Computed properties of Si4SeS3 (P1)

Si4SeS3 was built from SiSe (Cmc21) by replacing 75% of the Se by S in an ordered pattern.

How was it computed?
The geometry is from r2SCAN+rVV10 (VASP, 450 eV cutoff). Single-point runs followed with the hybrid HSE06 (VASP). Values from rev-vdW-DF2 (VASP) follow a separate relaxation.

Computing times, on virtual CPUs of a shared AMD EPYC server
Method | k-points | One run
r2SCAN+rVV10 (VASP) | 8×8×6 | 3.9 min on 12 CPUs
rev-vdW-DF2 (VASP) | 8×8×6 | 3 min on 2 CPUs
HSE06 (VASP) | 3×3×3 | 5 min on 6 CPUs
RPA@r2SCAN (VASP) | n/a | 2.7 h on 16 CPUs
One run is the wall time to compute the 8-atom cell from scratch, at fixed geometry with those k-points, plus any analysis of its bands, orbitals and charges, which differs between methods. Semilocal runs correct the energies, forces and stresses of HSE06 (VASP) for a coarse k-mesh, and a single run's time leaves them out. The RPA's time for a cell covers about twenty starts of its program, on the primitive cell and several k-meshes, which count as one run.

The formation energy's elemental references include the S8 molecule. The HSE06 k-mesh is coarse, which can put its gap about 0.05 eV off. A review of the runs doubts the band gap from rev-vdW-DF2 (VASP), as the cell may not be fully relaxed.

Where are the atoms?
The crystal is triclinic (P1). Its primitive cell in fractional coordinates:
a, b, c = 5.176, 5.176, 7.068 Å; α, β, γ = 81.04°, 98.85°, 80.95°
Si 0.748 0.7114 0.0922
Si 0.2576 0.2017 0.0921
Si 0.455 0.5045 0.902
Si 0.9553 0.0042 0.9019
S 0.166 0.8146 0.7036
S 0.6725 0.3208 0.7045
S 0.5674 0.9213 0.2915
Se 0.0736 0.417 0.3121

What does the calculation predict?
Property | r2SCAN+rVV10 | HSE06 | rev-vdW-DF2
Band gap (eV) | 0.36 | 0.88 | 0.09
Formation energy (eV/atom) | −0.484 | n/a | −0.433
Volume per atom (Å³) | 22.70 | n/a | 22.65
Harmonic-mean electron mass (m_e) | 0.317 | 0.323 | n/a
Harmonic-mean hole mass (m_e) | 0.56 | 0.46 | n/a

In r2SCAN+rVV10 the gap is indirect; the valence edge is mainly S p and Si p; the conduction edge is mainly Si p.

What is known of its stability?
Its r2SCAN+rVV10 energy of mixing from SiSe and SiS in the Cmc21 structure is +3 meV/atom. The RPA's numerical error is about 5 meV per atom in a crystal with a clear gap and 15 in one without, or at times three times that, so it doesn't resolve smaller differences. In RPA@r2SCAN (VASP), at the r2SCAN+rVV10 geometry, this crystal's formation energy from the elements is −0.518 eV/atom, and its energy of mixing from SiSe and SiS in the Cmc21 structure is 7.5 meV/atom.